Mn3FeGe4 (R3)

The starting structure is that of MnGe (P2_13), with 1/4 of the Mn replaced by Fe in one ordered arrangement.

How was it computed?
Structure relaxed by PBE in the program GPAW. Also run on that structure: LAK (VASP). Relaxed separately: the machine-learned potential MACE-MPA-0.

Computing times, on virtual CPUs of a shared server
Method | k-points | One run
PBE (GPAW) | 7×7×7 | 2.1 min on 8 CPUs
LAK (VASP) | 7×7×7 | not given
MACE-MPA-0 | n/a | under 1 s on 1 CPU
One run is the wall time to compute the 8-atom cell from scratch, at fixed geometry with those k-points, plus any analysis of its bands, orbitals and charges, which differs between methods.

The density of states is a broadened average over interpolated bands, and can be 20% or more from the value at the Fermi level itself. The formation energy's elemental references include antiferromagnetic fcc Mn. The spins were started parallel, and another order may lie lower.

Where are the atoms?
The crystal is trigonal (R3). Its primitive cell in fractional coordinates:
a, b, c = 4.739, 4.739, 4.739 Å; α, β, γ = 90.17°, 90.17°, 90.17°
Mn 0.6375 0.8621 0.3647
Mn 0.3647 0.6375 0.8621
Mn 0.8621 0.3647 0.6375
Fe 0.1344 0.1344 0.1344
Ge 0.3421 0.1582 0.6564
Ge 0.8446 0.8446 0.8446
Ge 0.6564 0.3421 0.1582
Ge 0.1582 0.6564 0.3421

What does the calculation predict?
Property | PBE | MACE-MPA-0 | LAK
Formation energy (eV/atom) | −0.116 | −0.145 | n/a
Spin moment per atom (μB) | 0.90 | n/a | 1.21
Volume per atom (Å³) | 13.31 | 13.36 | n/a
Bulk modulus (GPa) | n/a | 108 | n/a
Density of states at E_F (states/eV per atom) | 0.52 | n/a | 0.49

It has no band gap in PBE, and the states at the Fermi level are mainly Mn d and Fe d.

What is known of its stability?
At 0 K, MACE-MPA-0 finds no imaginary vibration in a supercell of 64 atoms.